Relaxed structures: CdSnO3

In CdSnO3, every Cd atom was replaced by Ge, Sr or Pb. Each began in the structure of CdSnO3, and the atoms and the lattice relaxed within its symmetry.

GeSnO3 (R-3), relaxed in r2SCAN (VASP):
{"group": "R-3", "cell": {"a": 5.238, "c": 20.11}, "sites": [["Ge", "6c", 0, 0, 0.1025], ["O", "18f", 0.0009, 0.6686, 0.0553], ["Sn", "6c", 0, 0, 0.333]]}

GeSnO3 (R-3), relaxed in PBEsol (VASP):
{"group": "R-3", "cell": {"a": 5.261, "c": 19.586}, "sites": [["Ge", "6c", 0, 0, 0.1047], ["O", "18f", 0, 0.3325, 0.6094], ["Sn", "6c", 0, 0, 0.333]]}

GeSnO3 (R-3), relaxed in HSE06 (VASP):
{"group": "R-3", "cell": {"a": 5.228, "c": 21.471}, "sites": [["Ge", "6c", 0, 0, 0.0958], ["O", "18f", 0.0004, 0.3325, 0.0515], ["Sn", "6c", 0, 0, 0.3332]]}

GeSnO3 (R-3), held on the lattice of CdSnO3, relaxed in r2SCAN (VASP):
{"group": "R-3", "cell": {"a": 5.49, "c": 15.067}, "sites": [["Ge", "6c", 0, 0, 0.1213], ["O", "18f", 0.0001, 0.6722, 0.5994], ["Sn", "6c", 0, 0, 0.3325]]}

GeSnO3 (R-3), held on the lattice of CdSnO3, relaxed in PBEsol (VASP):
{"group": "R-3", "cell": {"a": 5.493, "c": 14.993}, "sites": [["Ge", "6c", 0, 0, 0.1242], ["O", "18f", 0.0019, 0.3434, 0.9302], ["Sn", "6c", 0, 0, 0.3367]]}

GeSnO3 (R-3), held on the lattice of CdSnO3, relaxed in HSE06 (VASP):
{"group": "R-3", "cell": {"a": 5.474, "c": 15.115}, "sites": [["Ge", "6c", 0, 0, 0.1212], ["O", "18f", 0.0019, 0.6725, 0.4002], ["Sn", "6c", 0, 0, 0.3333]]}
